Relaxed structures: Ag2HgSnS2Te2

In Ag2HgSnS2Te2, one Ag atom in 8 was replaced by Cd, Au or Pb. All runs used one cell of 32 atoms, in which the atoms and the lattice relaxed.

Ag2HgSnS2Te2 (Fmm2), relaxed in r2SCAN+rVV10:
{"group": "Fmm2", "cell": {"a": 8.411, "b": 8.873, "c": 12.247}, "sites": [["Ag", "8b", 0.25, 0.25, 0.4971], ["Hg", "4a", 0, 0, 0.7796], ["S", "8d", 0.2366, 0, 0.4009], ["Sn", "4a", 0, 0, 0.2835], ["Te", "8c", 0, 0.2449, 0.1465]]}

Cd substituting for Ag in Ag2HgSnS2Te2 (Fmm2), 1 in 8, relaxed in r2SCAN:
32
Lattice="0.0216 -8.8805 0 -8.7264 4.4604 6.1046 -8.7048 -4.42 -6.1046" pbc="T T T"
Te -8.669 -11.108 -4.336
Te -8.657 -6.575 -4.301
Hg -8.878 -8.855 -2.688
Hg -4.163 -4.436 -2.688
Sn -13.106 -8.872 -2.647
Sn -4.307 -8.905 -2.609
Sn -8.734 -4.385 -2.609
Hg -13.075 -4.324 -2.649
S -6.404 -8.898 -1.258
S -6.637 -4.392 -1.258
S -2.246 -8.872 -1.241
S -15.141 -8.84 -1.243
S -11.083 -8.845 -1.227
S -15.331 -4.41 -1.243
S -10.795 -4.418 -1.241
S -1.958 -4.445 -1.227
Ag -2.119 -6.67 0.015
Ag -15.236 -6.625 -0.001
Ag -10.922 -6.621 0.015
Ag -6.521 -6.645 -0.033
Ag -15.247 -2.185 -0.017
Ag -11 -2.203 -0.026
Ag -2.063 -2.207 -0.026
Cd -6.531 -2.205 0.111
Te -8.703 -6.696 1.707
Te -4.338 -6.595 1.707
Te -13.076 -6.603 1.768
Te -13.11 -2.255 1.804
Te -8.818 -2.184 1.773
Te -4.245 -2.226 1.773
Hg -8.693 -4.506 3.456
Sn -8.661 0.042 3.457

Cd substituting for Ag in Ag2HgSnS2Te2 (Fmm2), 1 in 8, relaxed in PBEsol:
32
Lattice="0.0103 -8.7666 0 -8.6125 4.3925 6.0404 -8.6022 -4.3742 -6.0404" pbc="T T T"
Te -8.585 -10.959 -4.326
Te -8.575 -6.539 -4.297
Sn -12.94 -8.783 -2.618
Hg -8.682 -8.762 -2.619
Sn -4.262 -8.784 -2.605
Sn -8.634 -4.352 -2.605
Hg -4.214 -4.374 -2.619
Hg -12.942 -4.299 -2.599
S -6.371 -8.766 -1.221
S -2.197 -8.755 -1.211
S -14.983 -8.748 -1.19
S -10.89 -8.749 -1.207
S -15.127 -4.37 -1.19
S -10.699 -4.381 -1.211
S -6.525 -4.371 -1.221
S -2.006 -4.387 -1.207
Ag -10.851 -2.186 -0.059
Ag -2.055 -2.183 -0.059
Ag -15.055 -6.559 0.006
Ag -10.791 -6.561 -0.013
Ag -6.448 -6.568 0.015
Ag -2.105 -6.575 -0.013
Ag -15.06 -2.176 -0.001
Cd -6.453 -2.185 0.131
Te -12.913 -6.552 1.714
Te -8.623 -6.586 1.669
Te -4.273 -6.55 1.669
Te -12.933 -2.205 1.744
Te -8.736 -2.185 1.737
Te -4.169 -2.184 1.737
Hg -8.566 -4.445 3.441
Sn -8.568 0.04 3.422

Cd substituting for Ag in Ag2HgSnS2Te2 (Fmm2), 1 in 8, relaxed in r2SCAN+rVV10:
32
Lattice="0.0204 -8.8358 0 -8.6613 4.437 6.0548 -8.6409 -4.3988 -6.0548" pbc="T T T"
Te -8.612 -11.038 -4.309
Te -8.59 -6.558 -4.268
Sn -4.279 -8.863 -2.603
Sn -13.005 -8.826 -2.637
Hg -8.77 -8.811 -2.627
Sn -8.667 -4.362 -2.603
Hg -4.176 -4.414 -2.627
Hg -12.982 -4.293 -2.605
S -6.371 -8.855 -1.24
S -15.029 -8.796 -1.225
S -10.99 -8.803 -1.216
S -2.228 -8.828 -1.227
S -15.219 -4.391 -1.225
S -10.718 -4.397 -1.227
S -6.575 -4.37 -1.24
S -1.956 -4.422 -1.216
Ag -15.124 -6.593 -0.003
Ag -10.841 -6.591 -0.005
Ag -6.473 -6.612 -0.039
Ag -2.105 -6.633 -0.005
Ag -15.134 -2.175 -0.026
Ag -10.926 -2.191 -0.041
Ag -2.04 -2.198 -0.041
Cd -6.483 -2.195 0.128
Te -8.643 -6.656 1.684
Te -12.975 -6.586 1.746
Te -4.303 -6.569 1.684
Te -13.017 -2.23 1.787
Te -8.767 -2.191 1.758
Te -4.199 -2.198 1.758
Sn -8.602 0.038 3.418
Hg -8.626 -4.494 3.45

Au substituting for Ag in Ag2HgSnS2Te2 (Fmm2), 1 in 8, relaxed in r2SCAN (doubtful: the cells may differ in a second way, such as a distortion that only some of them made, so their differences needn't come from the stated change):
32
Lattice="-0.0261 -8.8209 0 -8.7743 4.3847 6.0983 -8.8004 -4.4363 -6.0983" pbc="T T T"
Te -8.732 -11.156 -4.299
Te -8.804 -6.648 -4.263
Hg -9.507 -8.94 -2.863
Hg -12.985 -4.551 -2.811
Sn -13.301 -8.845 -2.556
Sn -4.322 -8.783 -2.545
Sn -8.926 -4.477 -2.545
S -15.344 -8.896 -1.234
S -2.299 -8.855 -1.161
S -6.357 -8.752 -1.225
S -6.891 -4.509 -1.225
S -15.479 -4.416 -1.234
S -10.948 -4.406 -1.161
S -11.304 -8.869 -1.09
S -1.944 -4.392 -1.09
Au -6.611 -2.22 -0.935
Ag -15.411 -6.656 -0.158
Ag -15.398 -2.246 0.031
Ag -2.145 -6.653 0.122
Ag -11.103 -6.607 0.122
Ag -6.624 -6.63 0.207
Ag -10.902 -2.268 0.303
Ag -2.32 -2.172 0.303
Te -4.671 -2.333 1.727
Te -8.551 -2.107 1.727
Te -8.869 -6.696 1.816
Te -4.379 -6.564 1.816
Te -13.316 -6.541 1.799
Te -13.218 -2.228 1.835
Hg -12.515 0.065 3.236
Hg -9.037 -4.324 3.287
Sn -8.721 -0.031 3.542

Au substituting for Ag in Ag2HgSnS2Te2 (Fmm2), 1 in 8, relaxed in PBEsol:
32
Lattice="0.0199 -8.7552 0 -8.4274 4.3968 6.0942 -8.4075 -4.3584 -6.0942" pbc="T T T"
Te -8.338 -10.967 -4.325
Te -8.432 -6.532 -4.334
Hg -8.552 -8.755 -2.668
Hg -12.61 -4.463 -2.685
Hg -4.071 -4.339 -2.668
Sn -12.576 -8.721 -2.602
Sn -4.14 -8.72 -2.621
Sn -8.483 -4.374 -2.621
S -14.611 -8.74 -1.197
S -2.152 -8.748 -1.157
S -6.204 -8.648 -1.212
S -6.419 -4.446 -1.212
S -14.847 -4.316 -1.197
S -10.471 -4.347 -1.157
S -10.596 -8.755 -1.101
S -2.027 -4.34 -1.101
Au -6.321 -2.17 -0.695
Ag -14.729 -6.528 -0.116
Ag -2.056 -6.56 0.029
Ag -10.567 -6.535 0.029
Ag -14.739 -2.15 0.006
Ag -10.404 -2.199 0.149
Ag -2.239 -2.14 0.149
Ag -6.311 -6.547 0.195
Te -4.461 -2.276 1.709
Te -8.181 -2.063 1.709
Te -4.14 -6.56 1.827
Te -12.692 -6.486 1.769
Te -8.483 -6.534 1.827
Te -12.618 -2.166 1.761
Hg -8.44 -4.235 3.409
Sn -8.474 0.024 3.492

Au substituting for Ag in Ag2HgSnS2Te2 (Fmm2), 1 in 8, relaxed in r2SCAN+rVV10:
32
Lattice="0.0085 -8.8117 0 -8.4684 4.4136 6.127 -8.4599 -4.3981 -6.127" pbc="T T T"
Te -8.382 -11.112 -4.335
Te -8.493 -6.603 -4.306
Hg -8.709 -8.886 -2.731
Hg -12.663 -4.545 -2.738
Hg -4.001 -4.311 -2.731
Sn -12.678 -8.824 -2.596
Sn -4.182 -8.754 -2.614
Sn -8.528 -4.443 -2.614
S -14.703 -8.835 -1.217
S -2.199 -8.808 -1.182
S -6.23 -8.708 -1.233
S -6.48 -4.489 -1.233
S -10.511 -4.389 -1.182
S -14.936 -4.346 -1.217
S -10.713 -8.841 -1.106
S -1.997 -4.355 -1.106
Au -6.359 -2.192 -0.847
Ag -14.819 -6.59 -0.172
Ag -10.649 -6.594 0.024
Ag -2.061 -6.603 0.024
Ag -14.824 -2.185 0.041
Ag -6.355 -6.598 0.234
Ag -10.455 -2.251 0.177
Ag -2.264 -2.134 0.177
Te -12.788 -6.482 1.792
Te -4.49 -2.352 1.756
Te -12.686 -2.18 1.821
Te -8.229 -2.033 1.756
Te -8.555 -6.585 1.869
Te -4.155 -6.611 1.869
Hg -8.516 -4.238 3.389
Sn -8.501 0.042 3.531

Pb substituting for Ag in Ag2HgSnS2Te2 (Fmm2), 1 in 8, relaxed in r2SCAN:
32
Lattice="-0.0676 -8.9884 0 -8.5988 4.4294 6.1872 -8.6664 -4.559 -6.1872" pbc="T T T"
Te -8.767 -6.79 -4.518
Te -8.704 -11.391 -4.369
Hg -8.763 -9.033 -2.829
Hg -4.287 -4.546 -2.829
Sn -4.337 -8.916 -2.75
Sn -8.713 -4.664 -2.75
Sn -13.016 -9.101 -2.604
Hg -13.035 -4.43 -2.572
S -6.412 -8.741 -1.427
S -6.639 -4.839 -1.427
S -15.05 -9.097 -1.18
S -10.937 -9.057 -1.248
S -2.376 -8.976 -1.246
S -15.265 -4.613 -1.18
S -10.675 -4.603 -1.246
S -2.114 -4.523 -1.248
Ag -10.688 -2.333 -0.119
Pb -6.491 -2.296 -0.087
Ag -2.295 -2.258 -0.119
Ag -15.158 -6.855 0.019
Ag -10.897 -6.826 -0.022
Ag -2.153 -6.753 -0.022
Ag -15.124 -2.361 0.035
Ag -6.525 -6.79 0.23
Te -12.882 -2.36 1.669
Te -8.761 -6.876 1.829
Te -13.013 -6.748 1.818
Te -4.289 -6.704 1.829
Te -8.763 -2.341 1.977
Te -4.22 -2.251 1.977
Hg -8.614 -4.72 3.615
Sn -8.633 -0.049 3.583

Pb substituting for Ag in Ag2HgSnS2Te2 (Fmm2), 1 in 8, relaxed in PBEsol:
32
Lattice="-0.0572 -8.8749 0 -8.4964 4.3827 6.1206 -8.5536 -4.4922 -6.1206" pbc="T T T"
Te -8.663 -6.725 -4.503
Te -8.591 -11.206 -4.357
Hg -8.616 -8.908 -2.763
Hg -4.258 -4.486 -2.763
Sn -4.272 -8.8 -2.742
Sn -8.601 -4.595 -2.742
Sn -12.845 -8.988 -2.57
Hg -12.87 -4.382 -2.539
S -6.349 -8.598 -1.398
S -6.524 -4.797 -1.398
S -10.741 -8.935 -1.207
S -2.31 -8.859 -1.213
S -10.563 -4.536 -1.213
S -2.132 -4.46 -1.207
S -14.894 -8.968 -1.126
S -15.029 -4.536 -1.126
Ag -10.543 -2.299 -0.127
Pb -6.408 -2.26 -0.097
Ag -2.274 -2.221 -0.127
Ag -14.962 -6.752 0.02
Ag -10.747 -6.732 -0.038
Ag -2.126 -6.662 -0.038
Ag -14.933 -2.315 0.042
Ag -6.437 -6.697 0.247
Te -12.706 -2.287 1.618
Te -12.836 -6.681 1.764
Te -8.658 -6.742 1.784
Te -4.216 -6.653 1.784
Te -8.665 -2.31 1.938
Te -4.151 -2.21 1.938
Hg -8.5 -4.63 3.582
Sn -8.525 -0.024 3.551

Pb substituting for Ag in Ag2HgSnS2Te2 (Fmm2), 1 in 8, relaxed in r2SCAN+rVV10:
32
Lattice="-0.0823 -8.9591 0 -8.5127 4.4003 6.1269 -8.595 -4.5588 -6.1269" pbc="T T T"
Te -8.721 -6.799 -4.497
Te -8.628 -11.363 -4.314
Hg -8.665 -9.01 -2.781
Hg -4.289 -4.548 -2.781
Sn -4.316 -8.877 -2.738
Sn -8.638 -4.68 -2.738
Sn -12.912 -9.084 -2.596
Hg -12.916 -4.415 -2.514
S -6.374 -8.684 -1.398
S -6.58 -4.873 -1.398
S -14.929 -9.096 -1.155
S -10.839 -9.036 -1.235
S -2.371 -8.956 -1.219
S -15.133 -4.62 -1.155
S -10.583 -4.602 -1.219
S -2.115 -4.521 -1.235
Ag -10.545 -2.328 -0.136
Pb -6.436 -2.299 -0.137
Ag -2.327 -2.27 -0.136
Ag -15.031 -6.858 -0.006
Ag -10.846 -6.818 -0.044
Ag -2.108 -6.739 -0.044
Ag -14.99 -2.378 0.036
Ag -6.477 -6.779 0.29
Te -12.745 -2.359 1.63
Te -8.729 -6.862 1.808
Te -12.921 -6.754 1.813
Te -4.225 -6.696 1.808
Te -8.659 -2.378 1.954
Te -4.212 -2.221 1.954
Sn -8.555 -0.074 3.53
Hg -8.551 -4.742 3.613
